Relaxed structures: Cs2H2Te

Biaxial strain was applied to Cs2H2Te in the (010) plane. Positive strain is tensile. Indices refer to the conventional cell of the ordered crystal (C2/c). The atoms and the rest of the lattice relaxed, so that the only stress is the imposed one.

Cs2H2Te (C2/c), relaxed in MS-PBEl (VASP):
{"group": "C2/c", "cell": {"a": 11.333, "b": 6.444, "c": 11.248, "beta": 110.58}, "sites": [["Cs", "8f", 0.1258, 0.2384, 0.1259], ["H", "8f", 0.2267, 0.2905, 0.4829], ["Te", "4e", 0, 0.2675, 0.75]]}

Cs2H2Te (C2/c), relaxed in LDA (CP2K):
{"group": "C2/c", "cell": {"a": 10.849, "b": 6.107, "c": 10.227, "beta": 111.03}, "sites": [["Cs", "8f", 0.132, 0.2219, 0.1367], ["H", "8f", 0.2226, 0.293, 0.4887], ["Te", "4e", 0, 0.2816, 0.75]]}

Cs2H2Te (C2/c), -1% biaxial strain in the (010) plane, relaxed in HSE06 (our DFT code):
{"group": "C2/c", "cell": {"a": 10.996, "b": 6.36, "c": 10.874, "beta": 110.67}, "sites": [["Cs", "8f", 0.1255, 0.2353, 0.1278], ["H", "8f", 0.2251, 0.2914, 0.4844], ["Te", "4e", 0, 0.2696, 0.75]]}

Cs2H2Te (C2/c), -1% biaxial strain in the (010) plane, relaxed in PBEsol (VASP):
{"group": "C2/c", "cell": {"a": 10.792, "b": 6.228, "c": 10.643, "beta": 111.04}, "sites": [["Cs", "8f", 0.1252, 0.2309, 0.129], ["H", "8f", 0.226, 0.2966, 0.4845], ["Te", "4e", 0, 0.2746, 0.75]]}

Cs2H2Te (C2/c), -1% biaxial strain in the (010) plane, relaxed in r2SCAN (our DFT code):
{"group": "C2/c", "cell": {"a": 10.992, "b": 6.347, "c": 10.833, "beta": 110.83}, "sites": [["Cs", "8f", 0.1258, 0.2321, 0.1287], ["H", "8f", 0.2246, 0.2907, 0.4844], ["Te", "4e", 0, 0.2725, 0.75]]}

Cs2H2Te (C2/c), -1% biaxial strain in the (010) plane, relaxed in MS-PBEl (VASP):
{"group": "C2/c", "cell": {"a": 11.224, "b": 6.501, "c": 11.129, "beta": 110.6}, "sites": [["Cs", "8f", 0.1252, 0.2381, 0.127], ["H", "8f", 0.2274, 0.292, 0.4838], ["Te", "4e", 0, 0.2679, 0.75]]}

Cs2H2Te (C2/c), -1% biaxial strain in the (010) plane, relaxed in LDA (CP2K):
{"group": "C2/c", "cell": {"a": 10.744, "b": 6.168, "c": 10.146, "beta": 110.94}, "sites": [["Cs", "8f", 0.1307, 0.2221, 0.1384], ["H", "8f", 0.2222, 0.2925, 0.4878], ["Te", "4e", 0, 0.2816, 0.75]]}

Cs2H2Te (C2/c), +1% biaxial strain in the (010) plane, relaxed in HSE06 (our DFT code):
{"group": "C2/c", "cell": {"a": 11.218, "b": 6.194, "c": 11.094, "beta": 110.67}, "sites": [["Cs", "8f", 0.1289, 0.24, 0.1238], ["H", "8f", 0.2203, 0.2729, 0.4758], ["Te", "4e", 0, 0.2641, 0.75]]}

Cs2H2Te (C2/c), +1% biaxial strain in the (010) plane, relaxed in PBEsol (VASP):
{"group": "C2/c", "cell": {"a": 11.01, "b": 6.072, "c": 10.858, "beta": 111.04}, "sites": [["Cs", "8f", 0.1283, 0.2325, 0.125], ["H", "8f", 0.2234, 0.2896, 0.4789], ["Te", "4e", 0, 0.2736, 0.75]]}

Cs2H2Te (C2/c), +1% biaxial strain in the (010) plane, relaxed in r2SCAN (our DFT code):
{"group": "C2/c", "cell": {"a": 11.214, "b": 6.166, "c": 11.052, "beta": 110.83}, "sites": [["Cs", "8f", 0.1297, 0.2382, 0.124], ["H", "8f", 0.2201, 0.2723, 0.4756], ["Te", "4e", 0, 0.2656, 0.75]]}

Cs2H2Te (C2/c), +1% biaxial strain in the (010) plane, relaxed in MS-PBEl (VASP):
{"group": "C2/c", "cell": {"a": 11.451, "b": 6.354, "c": 11.354, "beta": 110.6}, "sites": [["Cs", "8f", 0.1278, 0.2413, 0.1239], ["H", "8f", 0.2231, 0.2763, 0.4757], ["Te", "4e", 0, 0.2642, 0.75]]}

Cs2H2Te (C2/c), +1% biaxial strain in the (010) plane, relaxed in LDA (CP2K):
{"group": "C2/c", "cell": {"a": 10.961, "b": 5.984, "c": 10.351, "beta": 110.94}, "sites": [["Cs", "8f", 0.1346, 0.2209, 0.1322], ["H", "8f", 0.2189, 0.285, 0.4849], ["Te", "4e", 0, 0.2825, 0.75]]}

Cs2H2Te (C2/c), +2% biaxial strain in the (010) plane, relaxed in HSE06 (our DFT code):
{"group": "C2/c", "cell": {"a": 11.329, "b": 6.146, "c": 11.204, "beta": 110.67}, "sites": [["Cs", "8f", 0.1291, 0.2395, 0.1229], ["H", "8f", 0.2222, 0.277, 0.4758], ["Te", "4e", 0, 0.2653, 0.75]]}

Cs2H2Te (C2/c), +2% biaxial strain in the (010) plane, relaxed in PBEsol (VASP):
{"group": "C2/c", "cell": {"a": 11.119, "b": 5.985, "c": 10.965, "beta": 111.04}, "sites": [["Cs", "8f", 0.1302, 0.235, 0.1227], ["H", "8f", 0.2213, 0.2807, 0.4752], ["Te", "4e", 0, 0.2707, 0.75]]}

Cs2H2Te (C2/c), +2% biaxial strain in the (010) plane, relaxed in r2SCAN (our DFT code):
{"group": "C2/c", "cell": {"a": 11.325, "b": 6.111, "c": 11.161, "beta": 110.83}, "sites": [["Cs", "8f", 0.1302, 0.2375, 0.1228], ["H", "8f", 0.2217, 0.2767, 0.476], ["Te", "4e", 0, 0.267, 0.75]]}

Cs2H2Te (C2/c), +2% biaxial strain in the (010) plane, relaxed in MS-PBEl (VASP):
{"group": "C2/c", "cell": {"a": 11.564, "b": 6.3, "c": 11.466, "beta": 110.6}, "sites": [["Cs", "8f", 0.1281, 0.2416, 0.1231], ["H", "8f", 0.2232, 0.2761, 0.4759], ["Te", "4e", 0, 0.2638, 0.75]]}

Cs2H2Te (C2/c), +2% biaxial strain in the (010) plane, relaxed in LDA (CP2K):
{"group": "C2/c", "cell": {"a": 11.069, "b": 5.878, "c": 10.453, "beta": 110.94}, "sites": [["Cs", "8f", 0.136, 0.2214, 0.1284], ["H", "8f", 0.2196, 0.2836, 0.4797], ["Te", "4e", 0, 0.2825, 0.75]]}

Cs2H2Te (C2/c), +2% biaxial strain in the (010) plane, other dimensions held, relaxed in HSE06 (our DFT code):
{"group": "C2/c", "cell": {"a": 11.329, "b": 6.307, "c": 11.204, "beta": 110.67}, "sites": [["Cs", "8f", 0.1273, 0.2375, 0.1253], ["H", "8f", 0.2245, 0.2869, 0.4807], ["Te", "4e", 0, 0.2679, 0.75]]}

Cs2H2Te (C2/c), +2% biaxial strain in the (010) plane, other dimensions held, relaxed in PBEsol (VASP):
{"group": "C2/c", "cell": {"a": 11.119, "b": 6.152, "c": 10.965, "beta": 111.04}, "sites": [["Cs", "8f", 0.1276, 0.2359, 0.1249], ["H", "8f", 0.2237, 0.2886, 0.4787], ["Te", "4e", 0, 0.2708, 0.75]]}

Cs2H2Te (C2/c), +2% biaxial strain in the (010) plane, other dimensions held, relaxed in r2SCAN (our DFT code):
{"group": "C2/c", "cell": {"a": 11.325, "b": 6.288, "c": 11.161, "beta": 110.83}, "sites": [["Cs", "8f", 0.128, 0.2356, 0.1255], ["H", "8f", 0.2242, 0.2865, 0.4807], ["Te", "4e", 0, 0.2694, 0.75]]}

Cs2H2Te (C2/c), +2% biaxial strain in the (010) plane, other dimensions held, relaxed in MS-PBEl (VASP):
{"group": "C2/c", "cell": {"a": 11.564, "b": 6.445, "c": 11.466, "beta": 110.6}, "sites": [["Cs", "8f", 0.1263, 0.2401, 0.1251], ["H", "8f", 0.2273, 0.2896, 0.4818], ["Te", "4e", 0, 0.2665, 0.75]]}

Cs2H2Te (C2/c), +2% biaxial strain in the (010) plane, other dimensions held, relaxed in LDA (CP2K):
{"group": "C2/c", "cell": {"a": 11.069, "b": 6.091, "c": 10.453, "beta": 110.94}, "sites": [["Cs", "8f", 0.1332, 0.2251, 0.1332], ["H", "8f", 0.221, 0.2883, 0.4862], ["Te", "4e", 0, 0.2782, 0.75]]}
